Crystal record: La8P4S3 (C2/m)

The starting structure is a calculated one from the Alexandria database (agm005701217).

The DFT code relaxed the cell in r2SCAN, with the DFT code's soft PAW datasets, plane waves to 500 eV, Gaussian smearing of 0.1 eV. A copy was also relaxed with the hybrid HSE06 and PBEsol.

Computing times, on virtual CPUs of a shared AMD EPYC server
Method | k-points | One run
r2SCAN | 5×5×5 | 2.9 min on 1 CPU
PBEsol | 5×5×5 | 2 min on 1 CPU
r2SCAN+D4 | 5×5×5 | 62 s on 2 CPUs
HSE06 | 5×5×5 | 74 s on 8 CPUs
HSEsol | 5×5×5 | 86 s on 8 CPUs
One run is the wall time to compute the 15-atom cell from scratch, at fixed geometry with those k-points, plus any analysis of its bands, orbitals and charges, which differs between methods.

The formation energy's elemental references include orthorhombic P and the S8 molecule. HSE06 tends to make a metal's bands too wide and its moments too large, so a GGA is often nearer to measurement. The density of states is a broadened average over interpolated bands, and can be 20% or more from the value at the Fermi level itself.

Formation energy (eV/atom): r2SCAN gives −1.984, HSE06 gives −1.948, PBEsol gives −1.756
Volume per atom (Å³): r2SCAN gives 28.40, HSE06 gives 28.05, PBEsol gives 27.14
Bulk modulus (GPa): r2SCAN gives 70, PBEsol gives 73
Density of states within 0.4 eV of E_F (states/eV per atom): r2SCAN gives 0.54, HSE06 gives 0.42, PBEsol gives 0.58
Shear modulus (GPa): r2SCAN gives 41, PBEsol gives 40

It has no band gap in r2SCAN, and the states at the Fermi level are mainly La d. It has none in HSE06 or HSEsol either.

At 0 K, the machine-learned potential PET-OMat-S finds no imaginary vibration at the zone centre.

data_La8P4S3
_symmetry_space_group_name_H-M 'C2/m'
_symmetry_Int_Tables_number 12
_cell_length_a 11.921
_cell_length_b 11.949
_cell_length_c 8.441
_cell_angle_alpha 90
_cell_angle_beta 134.88
_cell_angle_gamma 90
loop_
_atom_site_label
_atom_site_fract_x
_atom_site_fract_y
_atom_site_fract_z
P1 0 0 0
P2 0 0.5 0.5
P3 0.25 0.25 0
S1 0 0 0.5
S2 0.25 0.25 0.5
La1 0 0.2462 0
La2 0 0.252 0.5
La3 0.2466 0 0.4893
La4 0.2496 0 0.0026